Relaxed structures: AlGeTe3

Sheets with different numbers of (010) layers were taken from layered AlGeTe3, stacked as in the bulk. Indices refer to the conventional cell of the ordered crystal (Cmc21). Each sheet stands free in vacuum, and its atoms and in-plane lattice relaxed.

AlGeTe3 (Cmc21), relaxed in rev-vdW-DF2 (Quantum ESPRESSO):
{"group": "Cmc2_1", "cell": {"a": 4.004, "b": 21.793, "c": 6.972}, "sites": [["Al", "4a", 0, 0.1242, 0.9986], ["Ge", "4a", 0, 0.3391, 0.9338], ["Te", "4a", 0, 0.095, 0.6324], ["Te", "4a", 0, 0.2294, 0.1862], ["Te", "4a", 0, 0.4383, 0.6574]]}

A sheet of AlGeTe3 (Cmc21), 1 layer, relaxed in r2SCAN+rVV10 (VASP):
10
Lattice="6.9463 0 0 0 3.983 0 0 0 21.1974" pbc="T T F"
Te 4.527 1.992 6.566
Te 0.932 0 7.263
Al 3.458 0 7.918
Ge 6.49 1.992 8.668
Te 4.796 0 10.169
Te 1.323 1.992 11.029
Ge 3.017 0 12.53
Al 6.931 1.992 13.279
Te 4.405 1.992 13.934
Te 1.054 0 14.631

A sheet of AlGeTe3 (Cmc21), 1 layer, relaxed in rev-vdW-DF2 (Quantum ESPRESSO):
10
Lattice="7.0014 0 0 0 3.9619 0 0 0 21.1974" pbc="T T F"
Te 4.56 1.981 6.521
Te 0.95 0 7.19
Al 3.479 0 7.911
Ge 6.547 1.981 8.621
Te 4.827 0 10.178
Te 1.326 1.981 11.019
Ge 3.047 0 12.576
Al 6.98 1.981 13.286
Te 4.45 1.981 14.007
Te 1.059 0 14.676

A sheet of AlGeTe3 (Cmc21), 2 layers, relaxed in r2SCAN+rVV10 (VASP):
20
Lattice="6.9292 0 0 0 4.0087 0 0 0 32.0588" pbc="T T F"
Te 4.513 2.004 6.549
Te 0.92 0 7.258
Al 3.45 0 7.892
Ge 6.47 2.004 8.661
Te 4.784 0 10.145
Te 1.312 2.004 11.017
Ge 3.004 0 12.457
Al 6.923 2.004 13.284
Te 4.382 2.004 13.875
Te 1.085 0 14.613
Te 4.549 0 17.445
Te 0.917 2.004 18.184
Al 3.458 2.004 18.775
Ge 6.468 0 19.602
Te 4.776 2.004 21.042
Te 1.319 0 21.914
Ge 3.005 2.004 23.398
Al 6.914 0 24.167
Te 4.385 0 24.801
Te 1.049 2.004 25.509

A sheet of AlGeTe3 (Cmc21), 2 layers, relaxed in rev-vdW-DF2 (Quantum ESPRESSO):
20
Lattice="6.9859 0 0 0 3.9821 0 0 0 32.0588" pbc="T T F"
Te 4.546 1.991 6.487
Te 0.94 0 7.162
Al 3.471 0 7.871
Ge 6.533 1.991 8.59
Te 4.815 0 10.139
Te 1.306 1.991 11
Ge 3.036 0 12.508
Al 6.974 1.991 13.288
Te 4.426 1.991 13.951
Te 1.096 0 14.66
Te 4.589 0 17.399
Te 0.933 1.991 18.108
Al 3.481 1.991 18.771
Ge 6.529 0 19.551
Te 4.799 1.991 21.059
Te 1.322 0 21.919
Ge 3.04 1.991 23.469
Al 6.964 0 24.188
Te 4.433 0 24.897
Te 1.053 1.991 25.572
